Relaxed structures: BaCd2As2

In BaCd2As2, every Ba atom was replaced by Ca or Sr. Each began in the structure of BaCd2As2, and the atoms and the lattice relaxed within its symmetry.

BaCd2As2 (P-3m1), relaxed in optB88-vdW (CP2K):
{"group": "P-3m1", "cell": {"a": 4.621, "c": 7.777}, "sites": [["As", "2d", "1/3", "2/3", 0.261], ["Ba", "1a", 0, 0, 0], ["Cd", "2d", "1/3", "2/3", 0.6297]]}

CaCd2As2 (P-3m1), relaxed in LDA (Quantum ESPRESSO):
{"group": "P-3m1", "cell": {"a": 4.325, "c": 6.986}, "sites": [["As", "2d", "1/3", "2/3", 0.2325], ["Ca", "1a", 0, 0, 0], ["Cd", "2d", "1/3", "2/3", 0.6334]]}

CaCd2As2 (P-3m1), relaxed in optB88-vdW (CP2K):
{"group": "P-3m1", "cell": {"a": 4.46, "c": 7.238}, "sites": [["As", "2d", "1/3", "2/3", 0.2312], ["Ca", "1a", 0, 0, 0], ["Cd", "2d", "1/3", "2/3", 0.6322]]}

SrCd2As2 (P-3m1), relaxed in optB88-vdW (CP2K):
{"group": "P-3m1", "cell": {"a": 4.537, "c": 7.481}, "sites": [["As", "2d", "1/3", "2/3", 0.2459], ["Cd", "2d", "1/3", "2/3", 0.6313], ["Sr", "1a", 0, 0, 0]]}

SrCd2As2 (P-3m1), held on the lattice of BaCd2As2, relaxed in PBEsol (VASP):
{"group": "P-3m1", "cell": {"a": 4.503, "c": 7.606}, "sites": [["As", "2d", "1/3", "2/3", 0.2538], ["Cd", "2d", "1/3", "2/3", 0.631], ["Sr", "1a", 0, 0, 0]]}

SrCd2As2 (P-3m1), held on the lattice of BaCd2As2, relaxed in LDA (Quantum ESPRESSO):
{"group": "P-3m1", "cell": {"a": 4.455, "c": 7.532}, "sites": [["As", "2d", "1/3", "2/3", 0.2532], ["Cd", "2d", "1/3", "2/3", 0.631], ["Sr", "1a", 0, 0, 0]]}

SrCd2As2 (P-3m1), held on the lattice of BaCd2As2, relaxed in optB88-vdW (CP2K):
{"group": "P-3m1", "cell": {"a": 4.621, "c": 7.777}, "sites": [["As", "2d", "1/3", "2/3", 0.2509], ["Cd", "2d", "1/3", "2/3", 0.6314], ["Sr", "1a", 0, 0, 0]]}
